Relaxed structures: AuCu3Sn4

The amount of In in AuCu3Sn4 was varied, by putting it in place of one Sn atom (next to 1 Au and 5 Cu) in cells of 32 and 16 atoms. In each cell the atoms and the lattice relaxed.

In substituting for Sn (next to 1 Au and 5 Cu) in AuCu3Sn4 (Cmce), 6.25% In, relaxed in PBEsol (VASP):
32
Lattice="-8.3198 0 0 -4.1599 7.2584 0.0018 0 -0.0025 -10.2757" pbc="T T T"
Cu -4.16 0 -10.274
Sn -8.32 4.77 -9.056
Sn -6.252 1.3 -8.973
Sn -2.068 1.3 -8.973
Sn -4.16 4.778 -8.925
Cu -6.228 3.634 -7.706
Cu -2.092 3.634 -7.706
Cu -4.16 7.236 -7.707
Au -8.32 7.255 -7.709
In -8.32 2.475 -6.498
Sn -10.398 5.958 -6.421
Sn -6.242 5.958 -6.421
Sn -4.16 2.472 -6.344
Cu -6.223 3.637 -5.134
Cu -2.097 3.637 -5.134
Cu -8.32 7.256 -5.14
Au -4.16 7.256 -5.141
Sn -6.245 1.303 -3.865
Sn -2.074 1.303 -3.865
Sn -8.32 4.772 -3.945
Sn -4.16 4.786 -3.759
Au -4.16 -0.001 -2.578
Cu -6.239 3.628 -2.565
Cu -2.081 3.628 -2.565
Cu -4.16 7.257 -2.569
Sn -8.32 2.474 -1.365
Sn -10.393 5.962 -1.281
Sn -6.247 5.962 -1.281
Sn -4.16 2.469 -1.201
Au 0 0.001 -0.004
Cu -6.241 3.627 -0.001
Cu -2.078 3.627 -0.001

In substituting for Sn (next to 1 Au and 5 Cu) in AuCu3Sn4 (Cmce), 12.5% In, relaxed in PBEsol (VASP):
16
Lattice="0 -0.0004 -5.1325 -8.3061 0 0 -4.1531 7.2529 0.0005" pbc="T T T"
Cu -6.212 3.634 -5.13
Cu -2.095 3.634 -5.13
Sn -8.306 4.753 -3.931
Sn -6.245 1.308 -3.842
Sn -2.061 1.308 -3.842
Sn -4.153 4.784 -3.77
Cu -6.214 3.633 -2.564
Cu -2.092 3.633 -2.564
Au -8.306 7.246 -2.576
Cu -4.153 7.236 -2.57
In -8.306 2.477 -1.362
Sn -10.38 5.954 -1.282
Sn -6.232 5.954 -1.282
Sn -4.153 2.464 -1.2
Au -8.306 0.004 -0.008
Cu -8.306 7.251 0
